Crystal record: LiCu3Te2 (R-3m)

This crystal was built from NaCu3Te2 (R-3m) by replacing Na by Li.

The geometry is from r2SCAN (VASP, 520 eV cutoff) under symmetry constraints. Values from PBEsol (VASP) and the machine-learned potential SevenNet-l3i5 follow a separate relaxation.

Computing times, on virtual CPUs of a shared server
Method | k-points | One run
r2SCAN (VASP) | 10×10×10 | 4.3 min on 6 CPUs
PBEsol (VASP) | 10×10×10 | 3.9 min on 1 CPU
SevenNet-l3i5 | n/a | under 1 s on 1 CPU
One run is the wall time to compute the 6-atom cell from scratch, at fixed geometry with those k-points, plus any analysis of its bands, orbitals and charges, which differs between methods.

A machine-learned potential finds that this structure, once disturbed, distorts and gains at least 26 meV per atom. Spin-orbit coupling is left out of the properties listed below, though the crystal holds Te.

data_LiCu3Te2
_symmetry_space_group_name_H-M 'R-3m'
_symmetry_Int_Tables_number 166
_cell_length_a 4.219
_cell_length_b 4.219
_cell_length_c 21.683
_cell_angle_alpha 90
_cell_angle_beta 90
_cell_angle_gamma 120
loop_
_atom_site_label
_atom_site_fract_x
_atom_site_fract_y
_atom_site_fract_z
Li1 0 0 0.5
Cu1 0 0 0
Cu2 0 0 0.369
Te1 0 0 0.2455

Property | r2SCAN | PBEsol | SevenNet-l3i5
Band gap (eV) | 1.02 | 0.57 | n/a
Formation energy (eV/atom) | −0.307 | −0.249 | −0.240
Volume per atom (Å³) | 18.57 | 17.90 | 18.84
Harmonic-mean electron mass (m_e) | n/a | 0.097 | n/a
Harmonic-mean hole mass (m_e) | 0.58 | 0.47 | n/a

In r2SCAN the gap is nearly direct; the valence edge is mainly Te p and Cu d; the conduction edge is mainly Cu s and Te s.

At 0 K, SevenNet-l3i5 finds it unstable against strain.